Relaxed structures: Hf2ZrSe4Te2

Biaxial strain was applied to Hf2ZrSe4Te2 in the (0001) plane. Positive strain is tensile. Indices refer to the conventional cell of the ordered crystal (P-3m1). The atoms and the rest of the lattice relaxed, so that the only stress is the imposed one.

Hf2ZrSe4Te2 (P-3m1), relaxed in rev-vdW-DF2 (VASP):
{"group": "P-3m1", "cell": {"a": 3.806, "c": 19.127}, "sites": [["Hf", "2c", 0, 0, 0.3168], ["Se", "2d", "1/3", "2/3", 0.0826], ["Se", "2d", "1/3", "2/3", 0.7617], ["Te", "2d", "1/3", "2/3", 0.4149], ["Zr", "1a", 0, 0, 0]]}

Hf2ZrSe4Te2 (P-3m1), relaxed in SCAN+rVV10 (VASP):
{"group": "P-3m1", "cell": {"a": 3.817, "c": 19.32}, "sites": [["Hf", "2c", 0, 0, 0.3172], ["Se", "2d", "1/3", "2/3", 0.0807], ["Se", "2d", "1/3", "2/3", 0.7586], ["Te", "2d", "1/3", "2/3", 0.4128], ["Zr", "1a", 0, 0, 0]]}

Hf2ZrSe4Te2 (P-3m1), +0.5% biaxial strain in the (0001) plane, relaxed in r2SCAN+D3(BJ) (VASP):
{"group": "P-3m1", "cell": {"a": 3.849, "c": 19.142}, "sites": [["Hf", "2c", 0, 0, 0.3168], ["Se", "2d", "1/3", "2/3", 0.0805], ["Se", "2d", "1/3", "2/3", 0.7595], ["Te", "2d", "1/3", "2/3", 0.4124], ["Zr", "1a", 0, 0, 0]]}

Hf2ZrSe4Te2 (P-3m1), +0.5% biaxial strain in the (0001) plane, relaxed in rev-vdW-DF2 (VASP):
{"group": "P-3m1", "cell": {"a": 3.825, "c": 19.081}, "sites": [["Hf", "2c", 0, 0, 0.3168], ["Se", "2d", "1/3", "2/3", 0.0823], ["Se", "2d", "1/3", "2/3", 0.7613], ["Te", "2d", "1/3", "2/3", 0.4147], ["Zr", "1a", 0, 0, 0]]}

Hf2ZrSe4Te2 (P-3m1), +0.5% biaxial strain in the (0001) plane, relaxed in SCAN+rVV10 (VASP):
{"group": "P-3m1", "cell": {"a": 3.836, "c": 19.257}, "sites": [["Hf", "2c", 0, 0, 0.317], ["Se", "2d", "1/3", "2/3", 0.0805], ["Se", "2d", "1/3", "2/3", 0.7585], ["Te", "2d", "1/3", "2/3", 0.4125], ["Zr", "1a", 0, 0, 0]]}

Hf2ZrSe4Te2 (P-3m1), +1% biaxial strain in the (0001) plane, relaxed in r2SCAN+D3(BJ) (VASP):
{"group": "P-3m1", "cell": {"a": 3.868, "c": 19.092}, "sites": [["Hf", "2c", 0, 0, 0.3168], ["Se", "2d", "1/3", "2/3", 0.0802], ["Se", "2d", "1/3", "2/3", 0.7591], ["Te", "2d", "1/3", "2/3", 0.4123], ["Zr", "1a", 0, 0, 0]]}

Hf2ZrSe4Te2 (P-3m1), +1% biaxial strain in the (0001) plane, relaxed in rev-vdW-DF2 (VASP):
{"group": "P-3m1", "cell": {"a": 3.844, "c": 19.033}, "sites": [["Hf", "2c", 0, 0, 0.3169], ["Se", "2d", "1/3", "2/3", 0.0821], ["Se", "2d", "1/3", "2/3", 0.761], ["Te", "2d", "1/3", "2/3", 0.4146], ["Zr", "1a", 0, 0, 0]]}

Hf2ZrSe4Te2 (P-3m1), +1% biaxial strain in the (0001) plane, relaxed in SCAN+rVV10 (VASP):
{"group": "P-3m1", "cell": {"a": 3.855, "c": 19.191}, "sites": [["Hf", "2c", 0, 0, 0.3163], ["Se", "2d", "1/3", "2/3", 0.0803], ["Se", "2d", "1/3", "2/3", 0.7589], ["Te", "2d", "1/3", "2/3", 0.4117], ["Zr", "1a", 0, 0, 0]]}

Hf2ZrSe4Te2 (P-3m1), +1.5% biaxial strain in the (0001) plane, relaxed in r2SCAN+D3(BJ) (VASP):
{"group": "P-3m1", "cell": {"a": 3.887, "c": 19.041}, "sites": [["Hf", "2c", 0, 0, 0.3169], ["Se", "2d", "1/3", "2/3", 0.0799], ["Se", "2d", "1/3", "2/3", 0.7588], ["Te", "2d", "1/3", "2/3", 0.4122], ["Zr", "1a", 0, 0, 0]]}

Hf2ZrSe4Te2 (P-3m1), +1.5% biaxial strain in the (0001) plane, relaxed in rev-vdW-DF2 (VASP):
{"group": "P-3m1", "cell": {"a": 3.863, "c": 18.982}, "sites": [["Hf", "2c", 0, 0, 0.3169], ["Se", "2d", "1/3", "2/3", 0.0818], ["Se", "2d", "1/3", "2/3", 0.7606], ["Te", "2d", "1/3", "2/3", 0.4145], ["Zr", "1a", 0, 0, 0]]}

Hf2ZrSe4Te2 (P-3m1), +1.5% biaxial strain in the (0001) plane, relaxed in SCAN+rVV10 (VASP):
{"group": "P-3m1", "cell": {"a": 3.874, "c": 19.154}, "sites": [["Hf", "2c", 0, 0, 0.3157], ["Se", "2d", "1/3", "2/3", 0.0799], ["Se", "2d", "1/3", "2/3", 0.7591], ["Te", "2d", "1/3", "2/3", 0.4108], ["Zr", "1a", 0, 0, 0]]}

Hf2ZrSe4Te2 (P-3m1), +1.5% biaxial strain in the (0001) plane, other dimensions held, relaxed in r2SCAN+D3(BJ) (VASP):
{"group": "P-3m1", "cell": {"a": 3.887, "c": 19.192}, "sites": [["Hf", "2c", 0, 0, 0.3168], ["Se", "2d", "1/3", "2/3", 0.0794], ["Se", "2d", "1/3", "2/3", 0.7583], ["Te", "2d", "1/3", "2/3", 0.4115], ["Zr", "1a", 0, 0, 0]]}

Hf2ZrSe4Te2 (P-3m1), +1.5% biaxial strain in the (0001) plane, other dimensions held, relaxed in rev-vdW-DF2 (VASP):
{"group": "P-3m1", "cell": {"a": 3.863, "c": 19.127}, "sites": [["Hf", "2c", 0, 0, 0.3169], ["Se", "2d", "1/3", "2/3", 0.0813], ["Se", "2d", "1/3", "2/3", 0.7602], ["Te", "2d", "1/3", "2/3", 0.4139], ["Zr", "1a", 0, 0, 0]]}

Hf2ZrSe4Te2 (P-3m1), +1.5% biaxial strain in the (0001) plane, other dimensions held, relaxed in SCAN+rVV10 (VASP):
{"group": "P-3m1", "cell": {"a": 3.874, "c": 19.303}, "sites": [["Hf", "2c", 0, 0, 0.3156], ["Se", "2d", "1/3", "2/3", 0.0794], ["Se", "2d", "1/3", "2/3", 0.7588], ["Te", "2d", "1/3", "2/3", 0.4101], ["Zr", "1a", 0, 0, 0]]}
